Crystal record: Gd2AsN (P4/mmm)

This crystal was built from YN (Fm-3m) by replacing 50% of the N by As in an ordered pattern, then replacing Y by Gd.

Structure relaxed by PBEsol in our DFT code. Relaxed separately: the hybrid HSE06 (our DFT code) and the machine-learned potential PET-OMat-S.

Computing times, on virtual CPUs of a shared AMD EPYC server
Method | k-points | One run
PBEsol (our DFT code) | 11×11×8 | 64 s on 1 CPU
TASK (VASP) | 11×11×8 | not given
r2SCAN (VASP) | 11×11×8 | not given
HSE06 (our DFT code) | 10×10×8 | 59 s on 16 CPUs
PET-OMat-S | n/a | under 1 s on 1 CPU
One run is the wall time to compute the 4-atom cell from scratch, at fixed geometry with those k-points, plus any analysis of its bands, orbitals and charges, which differs between methods.

A machine-learned potential finds that this structure, once disturbed, distorts and gains at least 161 meV per atom. PBEsol: Without U the 4f levels lie too near the Fermi level. HSE06: An open 4f shell can settle in one of several states, which need not be the lowest. HSE06 tends to make a metal's bands too wide and its moments too large, so a GGA is often nearer to measurement. The density of states is a broadened average over interpolated bands, and can be 20% or more from the value at the Fermi level itself. Bulk Gd2AsN was computed with parallel spins. At its relaxed geometry under PBEsol, the lower of two antiparallel starts ends within 15 meV per magnetic atom, so the true order is left open.

Property | PBEsol | HSE06 | PET-OMat-S
Formation energy (eV/atom) | −1.208 | −1.197 | −1.179
Spin moment per atom (μB) | 3.49 | 3.50 | n/a
Volume per atom (Å³) | 20.00 | 20.80 | 20.98
Bulk modulus (GPa) | 100 | n/a | 89
Density of states at E_F (states/eV per atom) | 0.08 | 0.03 | n/a
Shear modulus (GPa) | 70 | n/a | 59

It has no band gap in PBEsol. It has none in HSE06 either.

At 0 K, PBEsol finds it unstable, with imaginary vibration at the zone centre (down to 175i cm⁻¹).

The crystal is tetragonal (P4/mmm). Its primitive cell in POSCAR format:
Gd2AsN
1.0
2.7075 0 -2.7075
-2.7075 0 -2.7075
0 5.4561 0
As N Gd
1 1 2
Direct
0 0 0.5
0.5 0.5 0
0 0 0
0.5 0.5 0.5